Relaxed structures: PtNiAgAl3

Films of PtNiAgAl3 with (11-20) faces were cut to different thicknesses. Each has the bulk's composition, and bare surfaces. The in-plane lattice was held at the bulk's, and all atoms relaxed.

The (11-20) surface of PtNiAgAl3 (P3m1), 4.3 Å film, relaxed in r2SCAN:
18
Lattice="12.1396 0 0 0 4.9921 0 0 0 15.8828" pbc="T T F"
Al 9.833 0.949 6.437
Al 2.373 0.92 6.533
Al 6.003 0.943 6.504
Ag 0.037 2.232 6.548
Pt 7.922 2.503 6.458
Ni 4.165 2.419 6.767
Ni 4.177 0.008 7.941
Pt 8.012 0.021 7.941
Al 9.883 3.35 7.941
Al 2.282 3.44 7.941
Al 6.038 3.426 7.941
Ag 12.131 4.768 7.941
Ni 4.165 2.419 9.116
Al 2.373 0.92 9.349
Ag 0.037 2.232 9.335
Al 6.003 0.943 9.379
Al 9.833 0.949 9.446
Pt 7.922 2.503 9.425

The (11-20) surface of PtNiAgAl3 (P3m1), 4.3 Å film, relaxed in PBEsol:
18
Lattice="12.0512 0 0 0 4.993 0 0 0 15.8828" pbc="T T F"
Al 9.786 0.923 6.429
Al 2.338 0.911 6.52
Al 5.952 0.943 6.495
Pt 7.891 2.498 6.493
Ag 0.037 2.257 6.563
Ni 4.118 2.425 6.768
Ni 4.132 0.011 7.941
Pt 7.945 0.017 7.941
Al 2.243 3.439 7.941
Al 5.983 3.422 7.941
Al 9.846 3.352 7.941
Ag 12.042 4.796 7.941
Ni 4.118 2.425 9.115
Ag 0.037 2.257 9.32
Al 2.338 0.911 9.362
Al 5.952 0.943 9.388
Pt 7.891 2.498 9.39
Al 9.786 0.923 9.454

The (11-20) surface of PtNiAgAl3 (P3m1), 5.8 Å film, relaxed in r2SCAN:
24
Lattice="12.1396 0 0 0 4.9921 0 0 0 17.3242" pbc="T T F"
Al 9.92 0.956 6.544
Al 5.993 0.91 6.567
Ag 0.036 2.357 6.583
Pt 7.944 2.46 6.58
Al 2.282 0.92 6.656
Ni 4.15 2.308 6.997
Al 2.268 3.424 7.842
Al 9.944 3.383 7.795
Ag 0.019 4.875 7.799
Pt 8 4.98 7.803
Al 6.006 3.408 7.884
Ni 4.136 4.965 7.876
Al 6.006 0.911 9.44
Ni 4.136 2.469 9.448
Al 2.268 0.928 9.482
Al 9.944 0.887 9.53
Ag 0.019 2.379 9.525
Pt 8 2.483 9.521
Ni 4.15 4.804 10.327
Al 2.282 3.416 10.669
Ag 0.036 4.853 10.741
Pt 7.944 4.956 10.745
Al 5.993 3.406 10.757
Al 9.92 3.452 10.78

The (11-20) surface of PtNiAgAl3 (P3m1), 5.8 Å film, relaxed in PBEsol:
24
Lattice="12.0512 0 0 0 4.993 0 0 0 17.3242" pbc="T T F"
Al 5.947 0.904 6.543
Al 9.861 0.952 6.515
Al 2.255 0.917 6.627
Ag 0.038 2.366 6.6
Pt 7.89 2.464 6.609
Ni 4.112 2.303 7.008
Al 2.235 3.422 7.847
Al 9.894 3.379 7.804
Ag 0.019 4.886 7.808
Pt 7.953 4.982 7.81
Al 5.956 3.413 7.898
Ni 4.095 4.964 7.872
Al 5.956 0.916 9.427
Al 2.235 0.925 9.477
Al 9.894 0.883 9.52
Ag 0.019 2.389 9.517
Ni 4.095 2.468 9.453
Pt 7.953 2.485 9.514
Ni 4.112 4.8 10.316
Al 2.255 3.413 10.697
Ag 0.038 4.862 10.724
Pt 7.89 4.961 10.715
Al 5.947 3.4 10.781
Al 9.861 3.449 10.809

The (11-20) surface of PtNiAgAl3 (P3m1), 7.2 Å film, relaxed in r2SCAN:
30
Lattice="12.1396 0 0 0 4.9921 0 0 0 18.7656" pbc="T T F"
Al 9.853 0.871 6.39
Pt 8.007 2.476 6.426
Al 6.057 0.948 6.536
Ag 12.057 2.307 6.54
Al 2.178 0.936 6.694
Ni 4.133 2.147 7.327
Ni 4.149 4.802 7.532
Al 2.183 3.432 7.798
Al 6.09 3.404 7.781
Ag 12.063 4.827 7.845
Pt 8.027 0.003 7.861
Al 9.887 3.287 7.871
Al 9.985 0.849 9.383
Al 5.657 0.985 9.383
Al 3.002 1.08 9.383
Ag 0.238 2.302 9.383
Pt 7.897 2.446 9.383
Ni 4.159 3.35 9.383
Pt 8.027 0.003 10.905
Al 9.887 3.287 10.895
Ag 12.063 4.827 10.92
Al 2.183 3.432 10.968
Al 6.09 3.404 10.985
Ni 4.149 4.802 11.234
Ni 4.133 2.147 11.439
Al 2.178 0.936 12.071
Al 6.057 0.948 12.229
Ag 12.057 2.307 12.226
Pt 8.007 2.476 12.34
Al 9.853 0.871 12.376

The (11-20) surface of PtNiAgAl3 (P3m1), 7.2 Å film, relaxed in PBEsol:
30
Lattice="12.0512 0 0 0 4.993 0 0 0 18.7656" pbc="T T F"
Al 9.799 0.863 6.382
Al 6.007 0.942 6.52
Pt 7.957 2.475 6.472
Ag 11.971 2.326 6.563
Al 2.152 0.935 6.664
Ni 4.093 2.141 7.327
Ni 4.109 4.799 7.537
Al 2.149 3.431 7.784
Al 6.035 3.402 7.794
Pt 7.967 0.007 7.877
Al 9.845 3.299 7.876
Ag 11.986 4.848 7.864
Al 9.927 0.854 9.383
Al 5.628 0.965 9.383
Al 2.951 1.055 9.383
Ag 0.233 2.31 9.383
Pt 7.862 2.454 9.383
Ni 4.099 3.328 9.383
Pt 7.967 0.007 10.888
Al 9.845 3.299 10.89
Ag 11.986 4.848 10.901
Al 2.149 3.431 10.981
Al 6.035 3.402 10.971
Ni 4.109 4.799 11.228
Ni 4.093 2.141 11.439
Al 2.152 0.935 12.102
Al 6.007 0.942 12.246
Ag 11.971 2.326 12.202
Pt 7.957 2.475 12.294
Al 9.799 0.863 12.384

The (11-20) surface of PtNiAgAl3 (P3m1), 8.6 Å film, relaxed in r2SCAN:
36
Lattice="12.1396 0 0 0 4.9921 0 0 0 20.2069" pbc="T T F"
Al 9.896 0.959 6.445
Ag 0.021 2.348 6.513
Pt 7.916 2.43 6.523
Al 2.271 0.879 6.62
Al 5.964 0.886 6.551
Ni 4.12 2.117 7.295
Al 9.933 3.35 7.782
Ag 12.137 4.894 7.821
Pt 8.002 4.976 7.82
Al 2.209 3.391 7.897
Al 6.028 3.385 7.893
Ni 4.115 4.8 7.991
Al 5.965 0.959 9.331
Al 9.985 0.868 9.358
Al 2.374 0.992 9.351
Ag 0.067 2.446 9.41
Pt 8.015 2.541 9.435
Ni 4.168 2.708 9.573
Ni 4.168 0.212 10.634
Pt 8.015 0.045 10.772
Al 9.985 3.365 10.849
Ag 0.067 4.942 10.797
Al 2.374 3.488 10.856
Al 5.965 3.455 10.876
Ni 4.115 2.304 12.216
Al 2.209 0.895 12.31
Al 6.028 0.889 12.314
Al 9.933 0.853 12.425
Ag 12.137 2.398 12.386
Pt 8.002 2.48 12.387
Ni 4.12 4.613 12.912
Al 2.271 3.375 13.587
Al 5.964 3.382 13.656
Ag 0.021 4.844 13.694
Pt 7.916 4.926 13.684
Al 9.896 3.455 13.762

The (11-20) surface of PtNiAgAl3 (P3m1), 8.6 Å film, relaxed in PBEsol:
36
Lattice="12.0512 0 0 0 4.993 0 0 0 20.2069" pbc="T T F"
Al 9.845 0.95 6.433
Al 5.925 0.873 6.537
Ag 0.026 2.357 6.537
Al 2.247 0.875 6.594
Pt 7.871 2.428 6.568
Ni 4.088 2.113 7.285
Al 9.887 3.349 7.787
Ag 0.002 4.906 7.843
Pt 7.956 4.975 7.84
Al 2.181 3.387 7.879
Al 5.977 3.388 7.9
Ni 4.074 4.799 7.99
Al 2.338 0.989 9.338
Al 5.906 0.961 9.323
Al 9.926 0.874 9.359
Ag 0.066 2.456 9.414
Pt 7.953 2.542 9.445
Ni 4.116 2.715 9.566
Ni 4.116 0.219 10.641
Pt 7.953 0.045 10.762
Al 9.926 3.37 10.848
Ag 0.066 4.952 10.793
Al 2.338 3.485 10.869
Al 5.906 3.458 10.884
Ni 4.074 2.303 12.217
Al 2.181 0.89 12.328
Al 5.977 0.891 12.307
Al 9.887 0.853 12.42
Ag 0.002 2.409 12.364
Pt 7.956 2.479 12.367
Ni 4.088 4.609 12.921
Al 2.247 3.371 13.613
Pt 7.871 4.925 13.639
Al 5.925 3.37 13.67
Ag 0.026 4.854 13.67
Al 9.845 3.447 13.773
